Relaxed structures from a DFT study of Sb on Al's site in AlAs (F-43m); neutral

They can include metastable forms, forms that only their symmetry keeps from distorting, and reference structures, such as a clean host or a free molecule. Many lattices were held, and may come from another functional.

A supercell with the defect (31 Al, 32 As and 1 Sb atoms), relaxed in r2SCAN:
64
Lattice="0 11.3537 0 -11.3537 0 0 0 0 11.3537" pbc="T T T"
Al -2.876 2.875 0.009
Al -11.348 5.67 0.004
Al -5.672 5.671 0.003
Al -8.467 8.467 0.009
Sb -11.348 11.349 0.003
Al -5.671 11.347 0.004
As -4.253 1.414 1.424
As -7.07 4.272 1.429
As -1.414 4.253 1.424
As -9.928 7.088 1.424
As -4.273 7.069 1.429
As -7.089 9.927 1.424
As -9.763 1.579 1.589
As -1.578 9.764 1.587
Al -5.671 2.835 2.844
Al -8.507 5.671 2.845
Al -2.835 5.671 2.844
Al -5.671 8.507 2.844
Al -2.875 -0.001 2.885
Al 0.001 2.875 2.885
Al -11.343 8.467 2.884
Al -8.467 11.343 2.885
As -7.07 1.42 4.282
As -1.414 1.414 4.263
As -9.923 4.273 4.282
As -4.252 4.251 4.261
As -7.09 7.09 4.262
As -1.42 7.07 4.281
As -9.927 9.927 4.263
As -4.273 9.923 4.282
Al -8.508 2.835 5.681
Al -2.835 2.834 5.68
Al -11.349 5.672 5.68
Al -5.671 5.671 5.681
Al -8.507 8.507 5.681
Al -2.835 8.507 5.681
Al -11.348 11.347 5.681
Al -5.672 11.348 5.68
As -9.927 1.414 7.099
As -4.273 1.419 7.079
As -7.09 4.252 7.1
As -1.42 4.272 7.079
As -9.923 7.07 7.079
As -4.252 7.09 7.1
As -7.07 9.923 7.079
As -1.414 9.927 7.099
Al -8.467 -0.001 8.477
Al -5.671 2.835 8.517
Al -11.343 2.875 8.476
Al -8.508 5.671 8.517
Al -2.835 5.671 8.517
Al -5.671 8.507 8.517
Al 0.001 8.467 8.477
Al -2.876 11.342 8.476
As -1.58 1.579 9.772
As -9.763 9.763 9.773
As -7.088 1.414 9.938
As -9.927 4.253 9.937
As -4.273 4.273 9.932
As -7.07 7.07 9.932
As -1.414 7.088 9.937
As -4.253 9.927 9.937
Al -8.467 2.875 11.352
Al -2.875 8.466 11.352

A supercell with the defect (107 Al, 108 As and 1 Sb atoms), relaxed in r2SCAN:
216
Lattice="0 17.0306 0 -17.0306 0 0 0 0 17.0306" pbc="T T T"
Al -5.683 0.001 -0.001
Al -8.516 2.84 0
Al -14.148 2.882 0.011
Al -2.9 2.895 0.005
Al -11.332 5.699 -0.001
Al -5.702 5.703 0.001
Al -0.002 5.678 0.003
Al -14.19 8.514 0
Al -8.513 8.517 0
Al -2.841 8.514 0
Al -11.327 11.328 0.001
Al 0.001 11.348 -0.001
Al -14.136 14.131 0.005
Al -8.516 14.19 0
Al -11.353 17.028 0.003
As -9.935 1.419 1.42
As -4.267 1.424 1.421
As -12.738 4.293 1.426
As -7.101 4.262 1.421
As -1.424 4.259 1.424
As -15.611 7.096 1.42
As -9.923 7.108 1.425
As -4.262 7.1 1.422
As -12.768 9.93 1.421
As -7.102 9.929 1.424
As -1.419 9.933 1.419
As -4.282 12.749 1.42
As -15.607 12.764 1.421
As -9.931 12.769 1.422
As -12.772 15.607 1.424
As -7.098 15.611 1.419
As -15.439 1.591 1.625
As -1.557 15.474 1.557
Al -8.516 0 2.841
Al -11.345 2.843 2.844
Al -5.685 2.843 2.843
Al -14.187 5.686 2.844
Al -8.514 5.681 2.843
Al -2.842 5.682 2.842
Al -11.35 8.517 2.843
Al -5.677 8.517 2.842
Al 0 8.514 2.841
Al -14.187 11.346 2.843
Al -8.513 11.353 2.842
Al -2.839 11.35 2.839
Al -11.349 14.189 2.842
Al -5.68 14.192 2.839
Al -2.878 0.015 2.878
Al -0.005 2.895 2.9
Al -17.016 14.153 2.878
Al -14.136 17.026 2.9
As -12.731 1.425 4.298
As -7.101 1.421 4.262
As -1.421 1.424 4.267
As -15.606 4.299 4.298
As -9.93 4.263 4.263
As -4.26 4.259 4.26
As -12.767 7.101 4.263
As -7.095 7.099 4.26
As -1.422 7.1 4.262
As -15.609 9.93 4.262
As -9.932 9.936 4.261
As -4.259 9.935 4.259
As -1.42 12.749 4.282
As -12.772 12.771 4.26
As -7.095 12.771 4.259
As -15.606 15.61 4.267
As -9.931 15.608 4.262
As -4.282 15.611 4.282
Al -11.327 -0.001 5.702
Al -5.693 0.003 5.693
Al 0.001 0.001 5.683
Al -14.187 2.844 5.684
Al -8.515 2.843 5.681
Al -2.843 2.843 5.685
Al -11.351 5.679 5.68
Al -5.678 5.68 5.678
Al -0.001 5.703 5.702
Al -14.188 8.515 5.681
Al -8.514 8.516 5.679
Al -2.842 8.517 5.677
Al -17.027 11.338 5.693
Al -11.351 11.353 5.678
Al -5.676 11.354 5.677
Al -14.187 14.188 5.685
Al -8.513 14.189 5.677
Al -2.839 14.192 5.68
As -15.609 1.421 7.098
As -9.924 1.425 7.11
As -4.262 1.421 7.101
As -12.769 4.262 7.101
As -7.097 4.262 7.097
As -1.421 4.262 7.101
As -15.605 7.107 7.11
As -9.933 7.098 7.098
As -4.26 7.099 7.095
As -12.768 9.934 7.097
As -7.095 9.935 7.095
As -1.424 9.929 7.102
As -15.609 12.769 7.101
As -9.932 12.77 7.095
As -4.259 12.771 7.095
As -12.768 15.609 7.101
As -7.102 15.607 7.102
As -1.419 15.611 7.098
Al -14.19 0 8.516
Al -8.513 0 8.513
Al -2.841 0 8.516
Al -11.354 2.842 8.519
Al -5.681 2.843 8.515
Al 0 2.84 8.516
Al -14.189 5.677 8.519
Al -8.516 5.678 8.517
Al -2.843 5.681 8.514
Al -11.352 8.514 8.517
Al -5.679 8.516 8.514
Al 0 8.517 8.513
Al -14.188 11.35 8.515
Al -8.514 11.352 8.514
Al -2.842 11.353 8.513
Al -11.35 14.188 8.514
Al -5.677 14.189 8.513
Al 0 14.19 8.516
As -12.773 1.42 9.935
As -7.11 1.425 9.924
As -1.42 1.419 9.935
As -15.61 4.258 9.935
As -9.937 4.26 9.937
As -4.263 4.263 9.93
As -12.77 7.094 9.937
As -7.098 7.098 9.933
As -1.425 7.108 9.923
As -15.605 9.92 9.924
As -9.933 9.933 9.933
As -4.26 9.936 9.932
As -12.767 12.768 9.93
As -7.095 12.77 9.932
As -1.422 12.769 9.931
As -15.611 15.61 9.935
As -9.923 15.605 9.923
As -4.262 15.608 9.931
Al -11.332 0.001 11.332
Al -5.702 -0.001 11.327
Al -2.844 2.843 11.345
Al 0.001 5.699 11.332
Al -2.843 8.517 11.35
Al -0.001 11.328 11.327
Al -14.187 14.187 11.345
Al -8.514 14.188 11.35
Al -2.842 14.189 11.349
Al -14.195 2.835 11.357
Al -8.519 2.842 11.354
Al -11.356 5.675 11.356
Al -5.68 5.679 11.351
Al -14.189 8.512 11.354
Al -8.516 8.514 11.352
Al -11.351 11.351 11.351
Al -5.678 11.353 11.351
Al -0.002 17.028 11.353
As -4.298 1.425 12.731
As -1.426 4.293 12.738
As -15.606 12.732 12.731
As -12.738 15.605 12.738
As -15.616 1.414 12.78
As -9.935 1.42 12.773
As -12.776 4.254 12.776
As -7.101 4.262 12.769
As -15.61 7.096 12.773
As -9.937 7.094 12.77
As -4.263 7.101 12.767
As -12.769 9.929 12.769
As -7.097 9.934 12.768
As -1.421 9.93 12.768
As -9.93 12.768 12.767
As -4.26 12.771 12.772
As -7.101 15.609 12.768
As -1.424 15.607 12.772
Al -0.011 2.882 14.148
Al -0.004 14.131 14.136
Al -14.148 17.02 14.148
Al -2.9 17.026 14.136
Al -8.516 0 14.19
Al -11.357 2.835 14.195
Al -5.684 2.844 14.187
Al -14.195 5.674 14.195
Al -8.519 5.677 14.189
Al -2.844 5.686 14.187
Al -11.354 8.512 14.189
Al -5.681 8.515 14.188
Al 0 8.515 14.19
Al -14.187 11.347 14.187
Al -8.515 11.35 14.188
Al -2.843 11.346 14.187
Al -11.345 14.187 14.187
Al -5.685 14.188 14.187
As -1.625 1.591 15.439
As -15.439 15.406 15.439
As -12.78 1.414 15.617
As -7.098 1.421 15.609
As -15.617 4.25 15.617
As -9.935 4.258 15.61
As -4.298 4.299 15.606
As -12.773 7.096 15.61
As -7.11 7.107 15.605
As -1.42 7.096 15.611
As -15.609 9.933 15.609
As -9.924 9.92 15.605
As -4.262 9.929 15.609
As -12.731 12.732 15.606
As -7.101 12.769 15.609
As -1.421 12.764 15.607
As -9.935 15.61 15.611
As -4.267 15.61 15.607
Sb -17.007 0.024 17.007
Al -5.693 11.338 17.027
Al -2.878 14.153 17.016

A supercell with the defect (107 Al, 108 As and 1 Sb atoms), relaxed in r2SCAN:
216
Lattice="0 17.0306 0 -17.0306 0 0 0 0 17.0306" pbc="T T T"
Al -11.35 0 0
Al -5.68 0 0
Sb 0 0 0
Al -8.515 2.841 0
Al -2.888 2.889 0.003
Al -5.699 5.699 0.002
Al 0 5.68 0
Al -14.19 8.515 0
Al -8.515 8.515 0
Al -2.84 8.515 0
Al -11.332 11.332 0.002
Al 0 11.35 0
Al -14.142 14.142 0.003
Al -8.515 14.19 0
As -9.934 1.42 1.42
As -4.261 1.421 1.421
As -12.738 4.293 1.424
As -7.099 4.261 1.421
As -1.421 4.261 1.421
As -15.611 7.097 1.42
As -9.924 7.106 1.425
As -4.261 7.099 1.421
As -12.77 9.931 1.421
As -7.106 9.924 1.425
As -1.42 9.934 1.42
As -4.293 12.738 1.424
As -15.61 12.77 1.421
As -9.931 12.77 1.421
As -12.77 15.61 1.421
As -7.097 15.611 1.42
As -15.439 1.592 1.592
As -1.592 15.439 1.592
Al -8.515 0 2.84
Al -11.347 2.842 2.842
Al -5.681 2.841 2.841
Al -14.188 5.684 2.842
Al -8.514 5.679 2.842
Al -2.841 5.682 2.841
Al -11.352 8.516 2.842
Al -5.679 8.515 2.842
Al 0 8.515 2.84
Al -14.19 11.349 2.841
Al -2.842 11.347 2.842
Al -8.516 11.352 2.842
Al -11.349 14.19 2.841
Al -5.684 14.189 2.842
Al -2.888 0.004 2.888
Al -0.003 2.889 2.888
Al -17.027 14.142 2.888
Al -14.142 17.027 2.888
As -12.738 1.424 4.293
As -7.099 1.421 4.261
As -1.421 1.421 4.261
As -15.607 4.293 4.293
As -9.932 4.261 4.262
As -4.258 4.258 4.258
As -12.769 7.099 4.262
As -7.096 7.096 4.261
As -1.421 7.099 4.261
As -15.61 9.931 4.261
As -9.935 9.934 4.261
As -4.262 9.931 4.262
As -1.424 12.738 4.293
As -12.772 12.772 4.258
As -7.099 12.769 4.262
As -15.61 15.61 4.261
As -9.931 15.609 4.261
As -4.293 15.607 4.293
Al -11.332 -0.002 5.699
Al -5.699 0.002 5.699
Al 0 0 5.68
Al -14.188 2.842 5.684
Al -8.514 2.842 5.679
Al -2.841 2.841 5.681
Al -11.352 5.679 5.678
Al -5.678 5.678 5.678
Al -0.002 5.699 5.699
Al -14.188 8.516 5.679
Al -8.515 8.515 5.678
Al -2.842 8.515 5.679
Al -17.029 11.332 5.699
Al -11.353 11.353 5.678
Al -5.678 11.352 5.678
Al -14.19 14.19 5.681
Al -8.516 14.189 5.679
Al -2.842 14.189 5.684
As -15.611 1.42 7.097
As -9.924 1.425 7.107
As -4.261 1.421 7.099
As -12.769 4.261 7.099
As -7.096 4.26 7.096
As -1.421 4.261 7.099
As -15.606 7.106 7.107
As -9.934 7.097 7.097
As -4.261 7.096 7.096
As -12.77 9.934 7.096
As -7.097 9.934 7.097
As -1.425 9.924 7.107
As -15.61 12.77 7.099
As -9.935 12.77 7.096
As -4.262 12.769 7.099
As -12.77 15.609 7.099
As -7.106 15.606 7.107
As -1.42 15.611 7.097
Al -14.19 0 8.515
Al -8.515 0 8.515
Al -2.84 0 8.515
Al -11.352 2.842 8.516
Al -5.679 2.842 8.514
Al 0 2.841 8.515
Al -14.188 5.679 8.516
Al -8.515 5.678 8.515
Al -2.842 5.679 8.514
Al -11.352 8.515 8.515
Al -5.678 8.515 8.515
Al 0 8.515 8.515
Al -14.188 11.352 8.514
Al -8.515 11.352 8.515
Al -2.842 11.352 8.516
Al -11.352 14.189 8.514
Al -5.679 14.189 8.516
Al 0 14.19 8.515
As -12.77 1.421 9.931
As -7.106 1.425 9.924
As -1.42 1.42 9.934
As -15.61 4.261 9.931
As -9.935 4.26 9.935
As -4.262 4.261 9.932
As -12.77 7.096 9.935
As -7.097 7.097 9.934
As -1.425 7.106 9.924
As -15.606 9.924 9.924
As -9.934 9.934 9.934
As -4.261 9.934 9.935
As -12.769 12.769 9.932
As -7.096 12.77 9.935
As -1.421 12.77 9.931
As -15.611 15.611 9.934
As -9.924 15.606 9.924
As -4.261 15.609 9.931
Al -11.332 0.002 11.332
Al -5.699 -0.002 11.332
Al -14.19 2.841 11.349
Al -2.842 2.842 11.347
Al -17.029 5.699 11.332
Al -0.002 11.332 11.332
Al -14.188 14.189 11.347
Al -2.841 14.19 11.349
Al 0 0 11.35
Al -8.516 2.842 11.352
Al -11.353 5.678 11.353
Al -5.678 5.679 11.352
Al -14.188 8.515 11.352
Al -8.515 8.515 11.352
Al -2.842 8.516 11.352
Al -11.352 11.352 11.352
Al -5.678 11.353 11.353
Al -8.514 14.189 11.352
As -4.293 1.424 12.738
As -1.424 4.293 12.738
As -15.607 12.738 12.738
As -12.738 15.607 12.738
As -15.61 1.421 12.77
As -9.931 1.421 12.77
As -12.772 4.258 12.772
As -7.099 4.261 12.769
As -15.61 7.099 12.77
As -9.935 7.096 12.77
As -4.262 7.099 12.769
As -12.769 9.931 12.769
As -7.096 9.934 12.77
As -1.421 9.931 12.77
As -9.932 12.769 12.769
As -4.258 12.772 12.772
As -7.099 15.609 12.77
As -1.421 15.61 12.77
Al -14.142 0.004 14.142
Al -17.027 2.889 14.142
Al -0.003 14.142 14.142
Al -2.888 17.027 14.142
Al -8.515 0 14.19
Al -11.349 2.841 14.19
Al -5.684 2.842 14.188
Al -14.19 5.682 14.19
Al -8.516 5.679 14.188
Al -2.842 5.684 14.188
Al -11.352 8.515 14.188
Al -5.679 8.516 14.188
Al 0 8.515 14.19
Al -14.188 11.347 14.188
Al -2.841 11.349 14.19
Al -8.514 11.352 14.188
Al -11.347 14.189 14.188
Al -5.681 14.19 14.19
As -1.592 1.592 15.439
As -15.439 15.439 15.439
As -12.77 1.421 15.61
As -7.097 1.42 15.611
As -15.61 4.261 15.61
As -9.931 4.261 15.61
As -4.293 4.293 15.607
As -12.77 7.099 15.61
As -7.106 7.106 15.606
As -1.42 7.097 15.611
As -15.611 9.934 15.611
As -9.924 9.924 15.606
As -4.261 9.931 15.61
As -12.738 12.738 15.607
As -7.099 12.77 15.61
As -1.421 12.77 15.61
As -9.934 15.611 15.611
As -4.261 15.61 15.61
Al -14.142 2.889 17.027
Al -11.332 5.699 17.029
Al -5.699 11.332 17.029
Al -2.888 14.142 17.027

A supercell with the defect (31 Al, 32 As and 1 Sb atoms), relaxed in HSE06 with r2SCAN's correction to the forces for the k-mesh:
64
Lattice="0 11.3524 0 -11.3524 0 0 0 0 11.3524" pbc="T T T"
Al -8.475 2.877 0.005
Al -2.889 2.882 0.009
Al -5.67 5.683 0
Al -0.001 5.672 0.002
Al -8.47 8.463 0.009
Al -5.68 11.35 0.002
As -4.265 1.419 1.422
As -7.073 4.28 1.425
As -1.423 4.255 1.424
As -9.933 7.087 1.422
As -4.267 7.085 1.424
As -7.097 9.929 1.424
As -1.535 9.817 1.535
As -9.774 1.578 1.603
Al -5.678 2.842 2.843
Al -8.511 5.674 2.843
Al -2.84 5.679 2.839
Al -5.673 8.513 2.84
Al -2.868 0.011 2.869
Al -0.008 2.882 2.889
Al -11.341 8.484 2.868
Al -8.47 11.344 2.889
As -7.076 1.425 4.282
As -1.422 1.419 4.265
As -9.928 4.277 4.282
As -4.257 4.259 4.258
As -7.093 7.094 4.258
As -1.425 7.086 4.266
As -9.933 9.93 4.265
As -4.267 9.928 4.267
Al -5.67 0 5.669
Al -8.516 2.837 5.681
Al -2.843 2.842 5.678
Al -5.678 5.674 5.678
Al -0.001 5.683 5.669
Al -8.511 8.509 5.678
Al -2.84 8.513 5.674
Al -0.002 11.35 5.681
As -9.937 1.415 7.102
As -4.282 1.425 7.075
As -7.098 4.254 7.099
As -1.425 4.28 7.073
As -9.928 7.071 7.075
As -4.257 7.094 7.094
As -7.072 9.927 7.073
As -1.423 9.929 7.098
Al -5.681 2.836 8.516
Al -0.004 2.877 8.476
Al -8.516 5.671 8.516
Al -2.843 5.674 8.511
Al -5.678 8.51 8.511
Al -0.008 8.463 8.47
Al -8.475 11.348 8.475
Al -2.889 11.344 8.47
As -1.602 1.578 9.774
As -9.773 9.749 9.774
As -7.102 1.415 9.938
As -9.937 4.25 9.938
As -4.282 4.277 9.928
As -7.075 7.071 9.928
As -1.422 7.087 9.934
As -4.265 9.93 9.934
Sb -11.319 0.032 11.32
Al -2.868 8.484 11.341

A supercell with the defect (31 Al, 32 As and 1 Sb atoms), relaxed in HSE06 with r2SCAN's correction to the forces for the k-mesh:
64
Lattice="0 11.3524 0 -11.3524 0 0 0 0 11.3524" pbc="T T T"
Al -5.676 0 0
Sb 0 0 0
Al -2.879 2.88 0.005
Al -5.676 5.677 0
Al 0 5.677 0
Al -8.472 8.473 0.005
As -4.259 1.419 1.42
As -7.076 4.276 1.426
As -1.42 4.258 1.42
As -9.933 7.093 1.42
As -4.277 7.075 1.426
As -7.094 9.932 1.42
As -9.776 1.576 1.577
As -1.577 9.776 1.577
Al -5.676 2.84 2.839
Al -8.512 5.677 2.839
Al -2.839 5.677 2.839
Al -5.676 8.513 2.839
Al -2.879 0.006 2.879
Al -0.005 2.88 2.879
Al -11.346 8.473 2.879
Al -8.472 11.347 2.879
As -7.076 1.425 4.277
As -1.42 1.419 4.259
As -9.928 4.276 4.277
As -4.257 4.257 4.258
As -7.096 7.095 4.258
As -1.426 7.075 4.277
As -9.933 9.932 4.259
As -4.277 9.927 4.277
Al -5.676 0 5.676
Al 0 0 5.676
Al -8.512 2.84 5.676
Al -2.839 2.84 5.676
Al -5.676 5.677 5.676
Al 0 5.677 5.676
Al -8.512 8.513 5.676
Al -2.839 8.513 5.676
As -9.933 1.419 7.094
As -4.277 1.425 7.076
As -7.096 4.257 7.096
As -1.426 4.276 7.076
As -9.928 7.075 7.076
As -4.257 7.095 7.096
As -7.076 9.927 7.076
As -1.42 9.932 7.094
Al -8.472 0.006 8.472
Al -5.676 2.84 8.512
Al -11.346 2.88 8.472
Al -8.512 5.677 8.512
Al -2.839 5.677 8.512
Al -5.676 8.513 8.512
Al -0.005 8.473 8.472
Al -2.879 11.347 8.472
As -1.577 1.576 9.777
As -9.776 9.776 9.777
As -7.094 1.419 9.933
As -9.933 4.258 9.933
As -4.277 4.276 9.928
As -7.076 7.075 9.928
As -1.42 7.093 9.933
As -4.259 9.932 9.933
Al -8.472 2.88 11.346
Al -2.879 8.473 11.346

A supercell with the defect (31 Al, 32 As and 1 Sb atoms), relaxed in PBEsol with r2SCAN's correction to the forces for the k-mesh:
64
Lattice="0 11.3638 0 -11.3638 0 0 0 0 11.3638" pbc="T T T"
Al -5.681 0 0
Sb 0 0 0
Al -2.883 2.884 0.008
Al -5.681 5.682 0
Al 0 5.682 0
Al -8.48 8.481 0.008
As -4.264 1.421 1.422
As -7.084 4.28 1.427
As -1.422 4.264 1.422
As -9.943 7.099 1.422
As -4.281 7.083 1.427
As -7.1 9.942 1.422
As -9.783 1.58 1.581
As -1.581 9.783 1.581
Al -5.682 2.843 2.842
Al -8.52 5.682 2.842
Al -2.842 5.683 2.842
Al -5.681 8.521 2.842
Al -2.883 0.009 2.883
Al -0.008 2.884 2.883
Al -11.355 8.481 2.883
Al -8.48 11.356 2.883
As -7.084 1.426 4.281
As -1.422 1.421 4.264
As -9.938 4.28 4.281
As -4.262 4.261 4.262
As -7.103 7.102 4.262
As -1.427 7.083 4.281
As -9.943 9.942 4.264
As -4.281 9.937 4.281
Al -5.681 0 5.681
Al 0 0 5.681
Al -8.52 2.843 5.681
Al -2.842 2.843 5.682
Al -5.681 5.682 5.681
Al 0 5.682 5.681
Al -8.52 8.521 5.682
Al -2.842 8.521 5.681
As -9.943 1.421 7.1
As -4.281 1.426 7.084
As -7.103 4.261 7.103
As -1.427 4.28 7.084
As -9.938 7.083 7.084
As -4.262 7.102 7.103
As -7.084 9.937 7.084
As -1.422 9.942 7.1
Al -8.48 0.009 8.48
Al -5.681 2.843 8.52
Al -11.355 2.884 8.48
Al -8.52 5.683 8.52
Al -2.842 5.682 8.52
Al -5.682 8.521 8.52
Al -0.008 8.481 8.48
Al -2.883 11.356 8.48
As -1.581 1.58 9.783
As -9.783 9.783 9.783
As -7.1 1.421 9.943
As -9.943 4.264 9.943
As -4.281 4.28 9.938
As -7.084 7.083 9.938
As -1.422 7.099 9.943
As -4.264 9.942 9.943
Al -8.48 2.884 11.355
Al -2.883 8.481 11.355
